Monoclinic InPTe from first principles

This crystal was built from InSbS (C2/m) by replacing Sb by P, then replacing S by Te.

The geometry is from r2SCAN+D3(BJ) (VASP, 520 eV cutoff) under symmetry constraints. Values from rev-vdW-DF2 (VASP) and the machine-learned potential MACE-MPA-0+D3(BJ) follow a separate relaxation.

Computing times, on virtual CPUs of a shared Intel Xeon server
Method | k-points | One run
r2SCAN+D3(BJ) (VASP) | 7×7×4 | not given
r2SCAN+D3(BJ) (GPAW) | 7×7×4 | 11 min on 8 CPUs
rev-vdW-DF2 (VASP) | 7×7×4 | not given
r2SCAN (GPAW) | 7×7×4 | 8.2 min on 8 CPUs
rMGGAC (VASP) | 7×7×4 | not given
HSEsol (VASP) | 5×5×3 | not given
HSE06+D3(BJ) (VASP) | 5×5×3 | not given
MACE-MPA-0+D3(BJ) | n/a | under 1 s on 1 CPU
One run is the wall time to compute the 6-atom cell from scratch, at fixed geometry with those k-points, plus any analysis of its bands, orbitals and charges, which differs between methods. Semilocal runs correct the energies, forces and stresses of HSEsol (VASP) and HSE06+D3(BJ) (VASP) for a coarse k-mesh, and a single run's time leaves them out.

The formation energy's elemental references include orthorhombic P.

{"space_group": "C2/m (No. 12)", "abc_angstrom": [13.193, 3.973, 7.715], "angles": [90, 121.54, 90], "sites": [["Te", "4i", 0.4226, 0, 0.1861], ["In", "4i", 0.1837, 0, 0.1148], ["P", "4i", 0.188, 0, 0.4439]]}

In has 1 P at 2.51 and 3 Te at 2.81 to 2.90 Å.

Property | Method and value
Formation energy (eV/atom) | r2SCAN+D3(BJ) gives −0.115, rev-vdW-DF2 gives −0.030, MACE-MPA-0+D3(BJ) gives −0.016
Volume per atom (Å³) | r2SCAN+D3(BJ) gives 28.72, rev-vdW-DF2 gives 28.46, MACE-MPA-0+D3(BJ) gives 28.98
Bulk modulus (GPa) | MACE-MPA-0+D3(BJ) gives 21
Highest TO phonon at Γ (cm⁻¹) | rev-vdW-DF2 gives 330, MACE-MPA-0+D3(BJ) gives 286

It has no band gap in r2SCAN+D3(BJ). It has none in HSEsol or HSE06+D3(BJ) either.

At 0 K, rev-vdW-DF2 finds it unstable, with imaginary vibration at the zone centre (down to 52i cm⁻¹), though local-orbital optB88-vdW in the program SIESTA finds no imaginary vibration at the zone centre.